Relaxed structures: LaPdGa2Si

Films of LaPdGa2Si were cut with (010) or (100) faces. Each has the bulk's composition, and bare surfaces. Indices refer to the conventional cell of the ordered crystal (Imm2). On the tetragonal axes of the simpler crystal in which Ga and Pd aren't told apart, (010) is of the type {100} and (100) is of the type {100}. The in-plane lattice was held at the bulk's, and all atoms relaxed.

LaPdGa2Si (Imm2), relaxed in r2SCAN+SOC:
{"group": "Imm2", "cell": {"a": 4.226, "b": 4.241, "c": 10.593}, "sites": [["Ga", "2a", 0, 0, 0.3826], ["Ga", "2b", 0, 0.5, 0.2499], ["La", "2a", 0, 0, 0.9993], ["Pd", "2b", 0, 0.5, 0.7398], ["Si", "2a", 0, 0, 0.6168]]}

The (010) surface of LaPdGa2Si (Imm2), 12.6 Å film, relaxed in r2SCAN:
30
Lattice="10.5975 0 0 0 4.2251 0 0 0 23.4652" pbc="T T F"
Ga 7.899 0 6.111
Ga 1.203 2.113 6.115
La 5.44 2.113 6.469
Si 9.18 2.113 6.501
Pd 2.579 0 6.696
Ga 2.66 2.113 8.443
Si 4.142 0 8.542
Ga 6.628 0 8.473
La 10.574 0 8.451
Pd 8.041 2.113 8.702
Pd 2.792 0 10.634
Ga 1.29 2.113 10.613
Ga 7.967 0 10.693
La 5.343 2.113 10.683
Si 9.411 2.113 10.714
La 0.044 0 12.783
Si 4.112 0 12.751
Ga 2.668 2.113 12.772
Pd 8.09 2.113 12.831
Ga 6.589 0 12.852
Pd 2.743 0 14.763
Si 9.441 2.113 14.923
Ga 7.958 0 15.022
Ga 1.329 2.113 14.992
La 5.275 2.113 15.015
Pd 7.878 2.113 16.769
La 0.141 0 16.996
Si 3.882 0 16.965
Ga 6.502 0 17.351
Ga 2.6 2.113 17.354

The (010) surface of LaPdGa2Si (Imm2), 12.6 Å film, relaxed in PBEsol:
30
Lattice="10.5611 0 0 0 4.1798 0 0 0 23.4652" pbc="T T F"
Ga 7.854 0 6.167
Ga 1.198 2.09 6.185
La 5.371 2.09 6.547
Si 9.152 2.09 6.564
Pd 2.582 0 6.762
Ga 6.613 0 8.499
La 10.534 0 8.494
Ga 2.659 2.09 8.501
Si 4.15 0 8.594
Pd 8.02 2.09 8.741
Pd 2.78 0 10.642
Ga 1.279 2.09 10.63
Ga 7.946 0 10.704
La 5.33 2.09 10.692
Si 9.389 2.09 10.736
Si 4.109 0 12.729
La 0.049 0 12.773
Ga 6.559 0 12.835
Ga 2.665 2.09 12.761
Pd 8.061 2.09 12.823
Pd 2.739 0 14.724
Si 9.43 2.09 14.871
Ga 7.94 0 14.965
Ga 1.332 2.09 14.966
La 5.254 2.09 14.971
Pd 7.863 2.09 16.703
La 0.091 0 16.919
Si 3.872 0 16.902
Ga 6.478 0 17.28
Ga 2.574 2.09 17.298

The (010) surface of LaPdGa2Si (Imm2), 12.6 Å film, relaxed in r2SCAN+SOC:
30
Lattice="10.5929 0 0 0 4.2255 0 0 0 23.4652" pbc="T T F"
Ga 7.894 0 6.114
Ga 1.204 2.113 6.113
La 5.436 2.113 6.472
Si 9.176 2.113 6.502
Pd 2.578 0 6.695
Ga 2.658 2.113 8.442
Si 4.139 0 8.542
Ga 6.625 0 8.475
La 10.569 0 8.452
Pd 8.037 2.113 8.704
Pd 2.792 0 10.636
Ga 1.291 2.113 10.613
Ga 7.965 0 10.694
La 5.341 2.113 10.683
Si 9.408 2.113 10.713
La 0.045 0 12.782
Si 4.111 0 12.752
Ga 2.668 2.113 12.771
Pd 8.089 2.113 12.83
Ga 6.587 0 12.853
Pd 2.741 0 14.761
Si 9.436 2.113 14.923
Ga 7.954 0 15.024
Ga 1.328 2.113 14.99
La 5.273 2.113 15.014
Pd 7.874 2.113 16.77
La 0.14 0 16.993
Si 3.879 0 16.963
Ga 6.5 0 17.352
Ga 2.598 2.113 17.352

The (100) surface of LaPdGa2Si (Imm2), 12.5 Å film, relaxed in r2SCAN:
30
Lattice="4.24 0 0 0 10.5975 0 0 0 23.4509" pbc="T T F"
Ga 0 2.787 6.273
Si 2.12 9.228 6.255
Ga 2.12 1.218 6.444
La 2.12 5.324 6.453
Pd 0 8.101 6.605
Pd 2.12 2.781 8.46
Si 0 4.012 8.536
Ga 2.12 7.982 8.476
La 0 10.571 8.505
Ga 0 6.514 8.584
Ga 2.12 1.245 10.577
Si 2.12 9.354 10.626
Ga 0 2.672 10.716
La 2.12 5.319 10.682
Pd 0 8.038 10.721
Pd 2.12 2.74 12.73
Ga 2.12 7.971 12.735
La 0 0.02 12.769
Si 0 4.056 12.825
Ga 0 6.544 12.874
Ga 2.12 1.215 14.867
La 2.12 5.272 14.946
Si 2.12 9.311 14.915
Ga 0 2.684 14.975
Pd 0 8.08 14.991
Pd 2.12 2.802 16.846
La 0 0.025 16.998
Ga 0 6.517 17.007
Si 0 3.93 17.196
Ga 2.12 8.086 17.178

The (100) surface of LaPdGa2Si (Imm2), 12.5 Å film, relaxed in PBEsol:
30
Lattice="4.1856 0 0 0 10.5611 0 0 0 23.4509" pbc="T T F"
Ga 0 2.799 6.319
Si 2.093 9.184 6.285
Ga 2.093 1.196 6.498
La 2.093 5.335 6.522
Pd 0 8.047 6.65
Pd 2.093 2.764 8.494
Ga 2.093 7.963 8.519
La 0 10.522 8.541
Si 0 4.014 8.564
Ga 0 6.489 8.639
Ga 2.093 1.235 10.586
Si 2.093 9.333 10.64
Ga 0 2.669 10.713
La 2.093 5.297 10.698
Pd 0 8.011 10.737
Pd 2.093 2.73 12.714
Ga 2.093 7.949 12.738
La 0 0.017 12.753
Si 0 4.052 12.81
Ga 0 6.516 12.865
Ga 2.093 1.209 14.812
Ga 0 2.682 14.932
La 2.093 5.241 14.91
Si 2.093 9.295 14.887
Pd 0 8.044 14.957
Pd 2.093 2.766 16.801
La 0 0.054 16.928
Ga 0 6.476 16.953
Ga 2.093 8.08 17.132
Si 0 3.903 17.165

The (100) surface of LaPdGa2Si (Imm2), 12.5 Å film, relaxed in r2SCAN+SOC:
30
Lattice="4.2405 0 0 0 10.5929 0 0 0 23.4509" pbc="T T F"
Ga 0 2.786 6.272
Si 2.12 9.227 6.253
Ga 2.12 1.222 6.443
La 2.12 5.32 6.455
Pd 0 8.099 6.605
Pd 2.12 2.78 8.463
Si 0 4.009 8.537
Ga 2.12 7.979 8.473
La 0 10.568 8.504
Ga 0 6.511 8.584
Ga 2.12 1.243 10.577
Si 2.12 9.347 10.625
Ga 0 2.67 10.716
La 2.12 5.317 10.683
Pd 0 8.034 10.723
Pd 2.12 2.738 12.728
Ga 2.12 7.966 12.735
La 0 0.021 12.768
Si 0 4.051 12.826
Ga 0 6.539 12.874
Ga 2.12 1.215 14.867
La 2.12 5.272 14.947
Si 2.12 9.305 14.913
Ga 0 2.683 14.978
Pd 0 8.077 14.988
Pd 2.12 2.803 16.846
La 0 0.023 16.996
Ga 0 6.518 17.008
Si 0 3.93 17.198
Ga 2.12 8.082 17.179
